Relaxed structures: ZrNbN2

Shear strain was applied to ZrNbN2 between [110] and [001]. The strain is the decrease of the right angle between them, in hundredths of a radian. Indices refer to the conventional cell of the ordered crystal (P4/mmm). On the cubic axes of the simpler crystal in which Nb and Zr aren't told apart, [001] is of the type <100> and [110] is of the type <100>. Only the atoms relaxed in the strained cells.

ZrNbN2 (P4/mmm), relaxed in LDA (VASP):
{"group": "P4/mmm", "cell": {"a": 3.152, "c": 4.458}, "sites": [["N", "1b", 0, 0, 0.5], ["N", "1c", 0.5, 0.5, 0], ["Nb", "1a", 0, 0, 0], ["Zr", "1d", 0.5, 0.5, 0.5]]}

ZrNbN2 (P4/mmm), relaxed in rMS-RPBEl (VASP):
{"group": "P4/mmm", "cell": {"a": 3.181, "c": 4.502}, "sites": [["N", "1b", 0, 0, 0.5], ["N", "1c", 0.5, 0.5, 0], ["Nb", "1a", 0, 0, 0], ["Zr", "1d", 0.5, 0.5, 0.5]]}

ZrNbN2 (P4/mmm), relaxed in revTPSS (VASP):
{"group": "P4/mmm", "cell": {"a": 3.178, "c": 4.493}, "sites": [["N", "1b", 0, 0, 0.5], ["N", "1c", 0.5, 0.5, 0], ["Nb", "1a", 0, 0, 0], ["Zr", "1d", 0.5, 0.5, 0.5]]}

ZrNbN2 (P4/mmm), relaxed in optB88-vdW (CP2K):
{"group": "P4/mmm", "cell": {"a": 3.189, "c": 4.512}, "sites": [["N", "1b", 0, 0, 0.5], ["N", "1c", 0.5, 0.5, 0], ["Nb", "1a", 0, 0, 0], ["Zr", "1d", 0.5, 0.5, 0.5]]}

ZrNbN2 (P4/mmm), +1.12% shear strain between [110] and [001], relaxed in r2SCAN (our DFT code):
{"group": "C2/m", "cell": {"a": 4.497, "b": 4.497, "c": 4.503, "beta": 90.64}, "sites": [["N", "2b", 0, 0.5, 0], ["N", "2c", 0, 0, 0.5], ["Nb", "2a", 0, 0, 0], ["Zr", "2d", 0, 0.5, 0.5]]}

ZrNbN2 (P4/mmm), +1.12% shear strain between [110] and [001], relaxed in PBEsol (our DFT code):
{"group": "C2/m", "cell": {"a": 4.466, "b": 4.466, "c": 4.465, "beta": 90.64}, "sites": [["N", "2b", 0, 0.5, 0], ["N", "2c", 0, 0, 0.5], ["Nb", "2a", 0, 0, 0], ["Zr", "2d", 0, 0.5, 0.5]]}

ZrNbN2 (P4/mmm), +1.12% shear strain between [110] and [001], relaxed in LDA (VASP):
{"group": "C2/m", "cell": {"a": 4.458, "b": 4.458, "c": 4.458, "beta": 90.64}, "sites": [["N", "2b", 0, 0.5, 0], ["N", "2c", 0, 0, 0.5], ["Nb", "2a", 0, 0, 0], ["Zr", "2d", 0, 0.5, 0.5]]}

ZrNbN2 (P4/mmm), +1.12% shear strain between [110] and [001], relaxed in rMS-RPBEl (VASP):
{"group": "C2/m", "cell": {"a": 4.499, "b": 4.499, "c": 4.502, "beta": 90.64}, "sites": [["N", "2b", 0, 0.5, 0], ["N", "2c", 0, 0, 0.5], ["Nb", "2a", 0, 0, 0], ["Zr", "2d", 0, 0.5, 0.5]]}

ZrNbN2 (P4/mmm), +1.12% shear strain between [110] and [001], relaxed in revTPSS (VASP):
{"group": "C2/m", "cell": {"a": 4.494, "b": 4.494, "c": 4.493, "beta": 90.64}, "sites": [["N", "2b", 0, 0.5, 0], ["N", "2c", 0, 0, 0.5], ["Nb", "2a", 0, 0, 0], ["Zr", "2d", 0, 0.5, 0.5]]}

ZrNbN2 (P4/mmm), +1.12% shear strain between [110] and [001], relaxed in HSE06 (our DFT code):
{"group": "C2/m", "cell": {"a": 4.468, "b": 4.468, "c": 4.474, "beta": 90.64}, "sites": [["N", "2b", 0, 0.5, 0], ["N", "2c", 0, 0, 0.5], ["Nb", "2a", 0, 0, 0], ["Zr", "2d", 0, 0.5, 0.5]]}

ZrNbN2 (P4/mmm), +1.12% shear strain between [110] and [001], relaxed in optB88-vdW (CP2K):
{"group": "C2/m", "cell": {"a": 4.51, "b": 4.51, "c": 4.512, "beta": 90.64}, "sites": [["N", "2b", 0, 0.5, 0], ["N", "2c", 0, 0, 0.5], ["Nb", "2a", 0, 0, 0], ["Zr", "2d", 0, 0.5, 0.5]]}

ZrNbN2 (P4/mmm), +2.25% shear strain between [110] and [001], relaxed in r2SCAN (our DFT code):
{"group": "C2/m", "cell": {"a": 4.497, "b": 4.497, "c": 4.503, "beta": 91.29}, "sites": [["N", "2b", 0, 0.5, 0], ["N", "2c", 0, 0, 0.5], ["Nb", "2a", 0, 0, 0], ["Zr", "2d", 0, 0.5, 0.5]]}

ZrNbN2 (P4/mmm), +2.25% shear strain between [110] and [001], relaxed in PBEsol (our DFT code):
{"group": "C2/m", "cell": {"a": 4.466, "b": 4.466, "c": 4.465, "beta": 91.29}, "sites": [["N", "2b", 0, 0.5, 0], ["N", "2c", 0, 0, 0.5], ["Nb", "2a", 0, 0, 0], ["Zr", "2d", 0, 0.5, 0.5]]}

ZrNbN2 (P4/mmm), +2.25% shear strain between [110] and [001], relaxed in LDA (VASP):
{"group": "C2/m", "cell": {"a": 4.458, "b": 4.458, "c": 4.458, "beta": 91.29}, "sites": [["N", "2b", 0, 0.5, 0], ["N", "2c", 0, 0, 0.5], ["Nb", "2a", 0, 0, 0], ["Zr", "2d", 0, 0.5, 0.5]]}

ZrNbN2 (P4/mmm), +2.25% shear strain between [110] and [001], relaxed in rMS-RPBEl (VASP):
{"group": "C2/m", "cell": {"a": 4.499, "b": 4.499, "c": 4.502, "beta": 91.29}, "sites": [["N", "2b", 0, 0.5, 0], ["N", "2c", 0, 0, 0.5], ["Nb", "2a", 0, 0, 0], ["Zr", "2d", 0, 0.5, 0.5]]}

ZrNbN2 (P4/mmm), +2.25% shear strain between [110] and [001], relaxed in revTPSS (VASP):
{"group": "C2/m", "cell": {"a": 4.494, "b": 4.494, "c": 4.493, "beta": 91.29}, "sites": [["N", "2b", 0, 0.5, 0], ["N", "2c", 0, 0, 0.5], ["Nb", "2a", 0, 0, 0], ["Zr", "2d", 0, 0.5, 0.5]]}

ZrNbN2 (P4/mmm), +2.25% shear strain between [110] and [001], relaxed in HSE06 (our DFT code):
{"group": "C2/m", "cell": {"a": 4.468, "b": 4.468, "c": 4.474, "beta": 91.29}, "sites": [["N", "2b", 0, 0.5, 0], ["N", "2c", 0, 0, 0.5], ["Nb", "2a", 0, 0, 0], ["Zr", "2d", 0, 0.5, 0.5]]}

ZrNbN2 (P4/mmm), +2.25% shear strain between [110] and [001], relaxed in optB88-vdW (CP2K):
{"group": "C2/m", "cell": {"a": 4.51, "b": 4.51, "c": 4.512, "beta": 91.29}, "sites": [["N", "2b", 0, 0.5, 0], ["N", "2c", 0, 0, 0.5], ["Nb", "2a", 0, 0, 0], ["Zr", "2d", 0, 0.5, 0.5]]}

ZrNbN2 (P4/mmm), +3.38% shear strain between [110] and [001], relaxed in r2SCAN (our DFT code):
{"group": "C2/m", "cell": {"a": 4.497, "b": 4.497, "c": 4.504, "beta": 91.94}, "sites": [["N", "2b", 0, 0.5, 0], ["N", "2c", 0, 0, 0.5], ["Nb", "2a", 0, 0, 0], ["Zr", "2d", 0, 0.5, 0.5]]}

ZrNbN2 (P4/mmm), +3.38% shear strain between [110] and [001], relaxed in PBEsol (our DFT code):
{"group": "C2/m", "cell": {"a": 4.466, "b": 4.466, "c": 4.465, "beta": 91.94}, "sites": [["N", "2b", 0, 0.5, 0], ["N", "2c", 0, 0, 0.5], ["Nb", "2a", 0, 0, 0], ["Zr", "2d", 0, 0.5, 0.5]]}

ZrNbN2 (P4/mmm), +3.38% shear strain between [110] and [001], relaxed in LDA (VASP):
{"group": "C2/m", "cell": {"a": 4.459, "b": 4.458, "c": 4.458, "beta": 91.94}, "sites": [["N", "2b", 0, 0.5, 0], ["N", "2c", 0, 0, 0.5], ["Nb", "2a", 0, 0, 0], ["Zr", "2d", 0, 0.5, 0.5]]}

ZrNbN2 (P4/mmm), +3.38% shear strain between [110] and [001], relaxed in rMS-RPBEl (VASP):
{"group": "C2/m", "cell": {"a": 4.499, "b": 4.499, "c": 4.503, "beta": 91.94}, "sites": [["N", "2b", 0, 0.5, 0], ["N", "2c", 0, 0, 0.5], ["Nb", "2a", 0, 0, 0], ["Zr", "2d", 0, 0.5, 0.5]]}

ZrNbN2 (P4/mmm), +3.38% shear strain between [110] and [001], relaxed in revTPSS (VASP):
{"group": "C2/m", "cell": {"a": 4.494, "b": 4.494, "c": 4.494, "beta": 91.94}, "sites": [["N", "2b", 0, 0.5, 0], ["N", "2c", 0, 0, 0.5], ["Nb", "2a", 0, 0, 0], ["Zr", "2d", 0, 0.5, 0.5]]}

ZrNbN2 (P4/mmm), +3.38% shear strain between [110] and [001], relaxed in HSE06 (our DFT code):
{"group": "C2/m", "cell": {"a": 4.469, "b": 4.468, "c": 4.474, "beta": 91.94}, "sites": [["N", "2b", 0, 0.5, 0], ["N", "2c", 0, 0, 0.5], ["Nb", "2a", 0, 0, 0], ["Zr", "2d", 0, 0.5, 0.5]]}

ZrNbN2 (P4/mmm), +3.38% shear strain between [110] and [001], relaxed in optB88-vdW (CP2K):
{"group": "C2/m", "cell": {"a": 4.51, "b": 4.51, "c": 4.512, "beta": 91.94}, "sites": [["N", "2b", 0, 0.5, 0], ["N", "2c", 0, 0, 0.5], ["Nb", "2a", 0, 0, 0], ["Zr", "2d", 0, 0.5, 0.5]]}
